Crystal record: Cr2ZrO5 (Cmcm)

The starting structure is that of Al2TiO5 (Cmcm), with Al replaced by Cr, and Ti replaced by Zr.

VASP relaxed the atoms and the lattice in PBE+U, with PBE PAW potentials (O, Cr_pv, Zr_sv), a 520 eV cutoff, Gaussian smearing of 0.05 eV, U = 3.7 eV on Cr d and 6×6×2 k-points along the computed cell's own vectors. r2SCAN was run once at that geometry, with no U, from the same starting spins. Its potential for Cr has the 3p shell in the core. The spins are collinear and spin–orbit coupling is left out, so no moment has an orbital part. An atom's moment is the part within a sphere round it, so the atoms' moments needn't add up to the cell's. In a test, such moments on V to Ni lay typically 0.2 to 0.4 μB from measured ordered moments. In a test, a search of spin orders like the one below ended with antiparallel spins for three in four known antiferromagnets, and with parallel ones for seven in eight ferromagnets.

Computing times, on virtual CPUs of a shared Intel Xeon server
Method | k-points | Work | Runs | Total CPU time
PBE+U (VASP) | 6×6×2 | 1 cell of 16 atoms, relaxed | 4 | 47 min
r2SCAN (VASP) | 6×6×2 | 1 cell of 16 atoms, fixed geometry | 1 | 34 min
A total includes any relaxation, mostly from another method's geometry, and further runs for band edges, spin states, other properties or references, whose cells and meshes can differ.

The PBE+U formation energy is against the pure elements, each relaxed by the same method but with no U on Cr. It includes the fitted corrections of Wang et al. (2021) that the Materials Project uses: −0.687 eV for each O and −1.999 eV for each Cr. In a test on known compounds, such values lay typically 0.05 eV per atom from measured enthalpies, and over 0.18 in one case of ten. It doesn't show whether the crystal is stable against other compounds.

The crystal is orthorhombic, Cmcm (No. 63), with a = 3.951 Å, b = 9.898 Å, c = 10.206 Å. These and the sites are of the conventional cell, and the computed one has 16 atoms.

Element | Site | Position | Spin moment in PBE+U (μB) | Spin moment in r2SCAN (μB)
O | 8f | 0, 0.1867, 0.5630 | −0.03 | 0.00
O | 8f | 0, 0.5473, 0.1168 | −0.03 | −0.01
O | 4c | 0, 0.2708, 1/4 | −0.01 | 0.00
Cr | 8f | 0, 0.3593, 0.0540 | 2.95 | 2.90
Zr | 4c | 0, 0.6961, 1/4 | 0.03 | 0.03

Property | Method and value
Net spin moment of the 16-atom cell | PBE+U gives 12.00 μB, r2SCAN gives 12.00 μB
Formation energy | PBE+U gives −2.882 eV/atom
Volume | PBE+U gives 12.47 Å³ per atom

In PBE+U the state given has parallel spins, and a gap at the computed k-points. Its spins started with sizes of 4 μB on Cr. The crystal was first relaxed from a start with parallel spins, and two other patterns of signs were then tried at that geometry. The first state is the one given. The nearest other had antiparallel spins that cancel, and lay 2 meV per atom of Cr above it. So small a difference leaves the true order open. The relaxation kept the symmetry of the atoms and their starting spins. Any distortions of under 0.02 Å were then averaged out.